Computed properties of Mn3N2 (R-3c)

The starting structure is a calculated one from the Alexandria database (agm005218102).

We optimised the atoms and lattice with plane-wave r2SCAN in VASP, keeping the symmetry. We then ran PBEsol+SOC (VASP) on the result. For comparison we relaxed it with PBEsol (Quantum ESPRESSO) and the machine-learned potential PET-OMat-S.

Computing times, on virtual CPUs of a shared AMD EPYC server
Method | k-points | One run
r2SCAN (VASP) | 8×8×8 | not given
PBEsol (Quantum ESPRESSO) | 8×8×8 | 2.3 min on 8 CPUs
PBEsol+SOC (VASP) | 8×8×8 | not given
r2SCAN+rVV10 (VASP) | 8×8×8 | not given
MS-B86bl (VASP) | 8×8×8 | not given
PET-OMat-S | n/a | under 1 s on 1 CPU
PBEsol+DMFT (w2dynamics) | 8×8×8 | not given
One run is the wall time to compute the 10-atom cell from scratch, at fixed geometry with those k-points, plus any analysis of its bands, orbitals and charges, which differs between methods. DMFT's k-points and times are for primitive cells, which can have fewer atoms, and one run covers its bands and all the iterations of its loop.

r2SCAN tends to overstate a metal's moments. The formation energy's elemental references include antiferromagnetic fcc Mn. The density of states is a broadened average over interpolated bands, and can be 20% or more from the value at the Fermi level itself. Bulk Mn3N2 was computed with parallel spins. At its relaxed geometry under PBEsol, one antiparallel start ends about 20 meV per magnetic atom higher, and no other order was tried. That test may not hold for r2SCAN, which finds much larger moments.

Property | r2SCAN | PBEsol | PBEsol+SOC | PET-OMat-S
Formation energy (eV/atom) | −0.280 | −0.408 | n/a | −0.334
Spin moment per atom (μB) | 1.78 | 0.71 | 1.15 | n/a
Volume per atom (Å³) | 10.04 | 8.65 | n/a | 9.21
Bulk modulus (GPa) | n/a | n/a | n/a | 155
Density of states at E_F (states/eV per atom) | 0.68 | 0.99 | 0.94 | n/a

It has no band gap in r2SCAN, and the states at the Fermi level are mainly Mn d. Dynamical mean-field theory (PBEsol+DMFT in w2dynamics; U = 6.8 eV and J = 0.76 eV on Mn d; a static U of 6 eV on N p) describes the paramagnet at 600 K. Such results depend on U and J, and some true Mott insulators stay metals. The paramagnet is a bad metal, in which d electrons of Mn scatter too strongly to form quasiparticles, so it has no mass enhancement. It has unscreened d moments of up to 4.1 μB.

At 0 K, PET-OMat-S finds no imaginary vibration in a supercell of 80 atoms.

Trigonal, R-3c (No. 167, hexagonal axes), with a = 4.981 Å, c = 14.024 Å
N 12c (0, 0, 0.1584)
Mn 18e (0, 0.3250, 1/4)